Trigonal MgGeO3 from first principles

The starting structure is that of Sb2Se2Te (R3m), with Se replaced by O and Sb replaced by equal parts of Mg and Ge and Te replaced by O in one ordered arrangement.

VASP relaxed the cell in rev-vdW-DF2, with PBE PAW potentials (O, Mg, Ge_d), a 520 eV cutoff, Gaussian smearing of 0.1 eV.

Computing times, on virtual CPUs of a shared server
Method | k-points | One run
rev-vdW-DF2 (VASP) | 13×13×13 | 3.6 min on 1 CPU
r2SCAN+rVV10 (VASP) | 13×13×13 | 4 min on 4 CPUs
One run is the wall time to compute the 5-atom cell from scratch, at fixed geometry with those k-points, plus any analysis of its bands, orbitals and charges, which differs between methods.

A machine-learned potential finds that this structure, once disturbed, distorts and gains at least 204 meV per atom. The density of states is a broadened average over interpolated bands, and can be 20% or more from the value at the Fermi level itself. The orbitals' densities at the program's own Fermi level add up to more than the rev-vdW-DF2 density of states. Two such values in three are over 10% too low, and some by half.

Property | rev-vdW-DF2
Formation energy (eV/atom) | −1.835
Volume per atom (Å³) | 12.70
Density of states at E_F (states/eV per atom) | 0.10

It has no band gap in rev-vdW-DF2, and the states at the Fermi level are mainly O p. Local-orbital LDA in the program SIESTA disagrees on the volume per atom, giving 11.59 Å³.

A sample of this composition has been made, with a cell that fits R-3 (Hunt et al., 2020).

Trigonal, R3m (No. 160, hexagonal axes), with a = 3.110 Å, c = 22.731 Å
O 3a (0, 0, 0.0311), 3a (0, 0, 0.2418), 3a (0, 0, 0.7773)
Mg 3a (0, 0, 0.5748)
Ge 3a (0, 0, 0.4041)